Crystal record: RuRhPt2Co2Al6 (I4mm)

RuRhPt2Co2Al6 was built from RuIrCoAl3 (P4mm; itself made from RuAl by substitution) by replacing Ir by Pt, then replacing 50% of the Ru by Rh in an ordered pattern.

VASP relaxed the cell in PBEsol, with PBE PAW potentials (Al, Co, Ru_pv, Rh_pv, Pt), a 450 eV cutoff, Gaussian smearing of 0.1 eV. That geometry also served for LAK (VASP). A copy was also relaxed with the machine-learned potential SevenNet-0.

Computing times, on virtual CPUs of a shared Intel Xeon server
Method | k-points | One run
PBEsol (VASP) | 8×8×8 | 3.1 min on 8 CPUs
LAK (VASP) | 8×8×8 | 16 min on 8 CPUs
SevenNet-0 | n/a | under 1 s on 1 CPU
One run is the wall time to compute the 12-atom cell from scratch, at fixed geometry with those k-points, plus any analysis of its bands, orbitals and charges, which differs between methods.

Bulk RuRhPt2Co2Al6 was computed with parallel spins. At its relaxed geometry under PBEsol, one antiparallel start ends within 15 meV per magnetic atom, so the true order is left open.

Property | PBEsol | SevenNet-0 | LAK
Formation energy (eV/atom) | −0.833 | −0.883 | n/a
Spin moment per atom (μB) | 0.06 | n/a | 0.10
Volume per atom (Å³) | 12.90 | 13.28 | n/a
Bulk modulus (GPa) | n/a | 189 | n/a

It has no band gap in PBEsol.

At 0 K, SevenNet-0 finds no imaginary vibration in a supercell of 48 atoms. Its PBEsol energy of mixing from RuPtCoAl3 and RhPtCoAl3 in the P4mm structure is −11 meV/atom.

The crystal is tetragonal (I4mm). Its primitive cell in extended XYZ format, in Å:
12
Lattice="2.9869 -2.9869 0 2.9869 2.9869 0 0 -2.9869 8.6777" pbc="T T T"
Al 2.987 -2.987 0.08
Al 2.987 0 0.08
Al 2.987 -2.987 2.964
Al 2.987 0 2.964
Al 2.987 -2.987 5.631
Al 2.987 0 5.631
Co 4.48 -1.493 4.351
Co 1.493 -1.493 4.343
Rh 4.48 -1.493 1.493
Ru 1.493 -1.493 1.486
Pt 4.48 -1.493 7.191
Pt 1.493 -1.493 7.174